Relaxed structures: Mo4Pt3Ag

One point defect at a time was put into Mo4Pt3Ag: Ag vacancy; Mo-on-Ag antisite; N interstitial. The perfect cell has 32 atoms. Its lattice was held, and the atoms relaxed.

Mo4Pt3Ag (Cmm2), relaxed in PBEsol:
{"group": "Cmm2", "cell": {"a": 5.442, "b": 8.968, "c": 4.936}, "sites": [["Ag", "2b", 0, 0.5, 0.657], ["Mo", "4c", 0.25, 0.25, 0.8424], ["Mo", "4d", 0.2493, 0, 0.1606], ["Pt", "2a", 0, 0, 0.6625], ["Pt", "4e", 0, 0.2462, 0.3372]]}

A neutral Ag vacancy in Mo4Pt3Ag (Cmm2), 32-atom cell, relaxed in r2SCAN:
{"group": "Fmm2", "cell": {"a": 10.936, "b": 18.024, "c": 9.954}, "sites": [["Ag", "4a", 0, 0, 0.9212], ["Ag", "8b", 0.25, 0.25, 0.422], ["Mo", "8d", 0.1222, 0, 0.6621], ["Mo", "8d", 0.1224, 0, 0.1745], ["Mo", "16e", 0.1182, 0.121, 0.3325], ["Mo", "16e", 0.1233, 0.1248, 0.8265], ["Mo", "16e", 0.1247, 0.2488, 0.1717], ["Pt", "8c", 0, 0.1267, 0.0807], ["Pt", "8c", 0, 0.1268, 0.5791], ["Pt", "8c", 0, 0.2494, 0.9188], ["Pt", "8d", 0.2476, 0, 0.4176], ["Pt", "16e", 0.2494, 0.1231, 0.5812]]}

A neutral Ag vacancy in Mo4Pt3Ag (Cmm2), 32-atom cell, relaxed in PBEsol:
{"group": "Fmm2", "cell": {"a": 10.884, "b": 17.935, "c": 9.871}, "sites": [["Ag", "4a", 0, 0, 0.9201], ["Ag", "8b", 0.25, 0.25, 0.4212], ["Mo", "8d", 0.1224, 0, 0.6615], ["Mo", "8d", 0.1229, 0, 0.1732], ["Mo", "16e", 0.1185, 0.1212, 0.3331], ["Mo", "16e", 0.1241, 0.1247, 0.8277], ["Mo", "16e", 0.1249, 0.2489, 0.1708], ["Pt", "8c", 0, 0.1268, 0.0815], ["Pt", "8c", 0, 0.1271, 0.5803], ["Pt", "8c", 0, 0.2494, 0.9183], ["Pt", "8d", 0.2476, 0, 0.4173], ["Pt", "16e", 0.2494, 0.1231, 0.5815]]}

A neutral Mo-on-Ag antisite in Mo4Pt3Ag (Cmm2), 32-atom cell, relaxed in r2SCAN:
{"group": "Fmm2", "cell": {"a": 10.936, "b": 18.024, "c": 9.954}, "sites": [["Ag", "4a", 0, 0, 0.9216], ["Ag", "8b", 0.25, 0.25, 0.4228], ["Mo", "4a", 0, 0, 0.4044], ["Mo", "8d", 0.1217, 0, 0.6651], ["Mo", "8d", 0.1226, 0, 0.1713], ["Mo", "16e", 0.1196, 0.1231, 0.332], ["Mo", "16e", 0.1217, 0.1252, 0.8276], ["Mo", "16e", 0.1252, 0.2498, 0.6718], ["Pt", "8c", 0, 0.1266, 0.0823], ["Pt", "8c", 0, 0.1272, 0.5811], ["Pt", "8c", 0, 0.2496, 0.9191], ["Pt", "8d", 0.248, 0, 0.9184], ["Pt", "16e", 0.2499, 0.1234, 0.0821]]}

A neutral Mo-on-Ag antisite in Mo4Pt3Ag (Cmm2), 32-atom cell, relaxed in PBEsol:
{"group": "Fmm2", "cell": {"a": 10.884, "b": 17.935, "c": 9.871}, "sites": [["Ag", "4a", 0, 0, 0.9206], ["Ag", "8b", 0.25, 0.25, 0.4221], ["Mo", "4a", 0, 0, 0.4053], ["Mo", "8d", 0.1222, 0, 0.6645], ["Mo", "8d", 0.123, 0, 0.1705], ["Mo", "16e", 0.1206, 0.1232, 0.3324], ["Mo", "16e", 0.1222, 0.1252, 0.8286], ["Mo", "16e", 0.1252, 0.2498, 0.671], ["Pt", "8c", 0, 0.1268, 0.0828], ["Pt", "8c", 0, 0.1271, 0.5817], ["Pt", "8c", 0, 0.2498, 0.9188], ["Pt", "8d", 0.2482, 0, 0.918], ["Pt", "16e", 0.2499, 0.1234, 0.0822]]}

A neutral N interstitial in Mo4Pt3Ag (Cmm2), 32-atom cell, relaxed in r2SCAN:
33
Lattice="-5.4682 0 -4.9768 5.4682 0 -4.9768 0 -9.0121 4.9768" pbc="T T T"
Pt -0.004 -0.016 -8.251
Pt 0.017 -2.236 -6.677
Mo -1.366 -4.51 -5.772
Mo -4.175 -0.08 -5.79
Mo -1.293 -0.08 -5.79
Mo 1.339 -4.488 -5.737
Mo 1.356 -0.003 -5.74
Mo 4.112 -0.003 -5.74
Mo -1.354 -6.753 -4.217
Mo 1.31 -6.706 -4.164
Mo -4.108 -2.256 -4.217
Mo -1.36 -2.256 -4.217
Mo 1.383 -2.254 -4.187
Mo 4.085 -2.254 -4.187
Pt -2.734 -4.491 -3.324
Pt 2.734 -4.519 -3.278
Pt 0.004 -0.016 -3.274
Ag -0.015 -4.484 -3.249
Ag -2.734 -0.073 -3.139
Pt -2.734 -6.65 -1.805
Pt 0.017 -6.783 -1.709
Pt 2.734 -6.731 -1.668
Pt -2.734 -2.331 -1.663
Pt 2.734 -2.29 -1.697
Pt -0.017 -2.236 -1.701
Mo -1.339 -4.488 -0.761
Mo 1.366 -4.51 -0.795
N -2.734 -7.826 -0.091
Mo 1.354 -6.753 0.76
Mo -1.31 -6.706 0.812
Ag 2.734 -9.004 1.717
Ag 0.015 -4.484 1.728
Pt -0.017 -6.783 3.268

A neutral N interstitial in Mo4Pt3Ag (Cmm2), 32-atom cell, relaxed in PBEsol:
33
Lattice="-5.4418 0 -4.9355 5.4418 0 -4.9355 0 -8.9676 4.9355" pbc="T T T"
Pt -0.006 -0.018 -8.187
Pt 0.016 -2.223 -6.612
Mo -1.361 -4.487 -5.733
Mo 1.338 -4.468 -5.704
Mo -4.148 -0.069 -5.75
Mo -1.294 -0.069 -5.75
Mo 1.356 -0.002 -5.703
Mo 4.086 -0.002 -5.703
Mo -1.355 -6.72 -4.172
Mo -4.085 -2.243 -4.17
Mo -1.357 -2.243 -4.17
Mo 1.303 -6.68 -4.121
Mo 1.376 -2.243 -4.145
Mo 4.065 -2.243 -4.145
Pt -2.721 -4.466 -3.297
Pt 2.721 -4.495 -3.256
Pt 0.006 -0.018 -3.252
Ag -0.014 -4.463 -3.235
Ag -2.721 -0.073 -3.126
Pt -2.721 -6.617 -1.783
Pt 0.019 -6.752 -1.686
Pt 2.721 -6.695 -1.65
Pt 2.721 -2.283 -1.675
Pt -0.016 -2.223 -1.677
Pt -2.721 -2.318 -1.646
Mo -1.338 -4.468 -0.769
Mo 1.361 -4.487 -0.798
N -2.721 -7.784 -0.085
Mo -1.303 -6.68 0.814
Mo 1.355 -6.72 0.763
Ag 2.721 -8.963 1.694
Ag 0.014 -4.463 1.701
Pt -0.019 -6.752 3.25
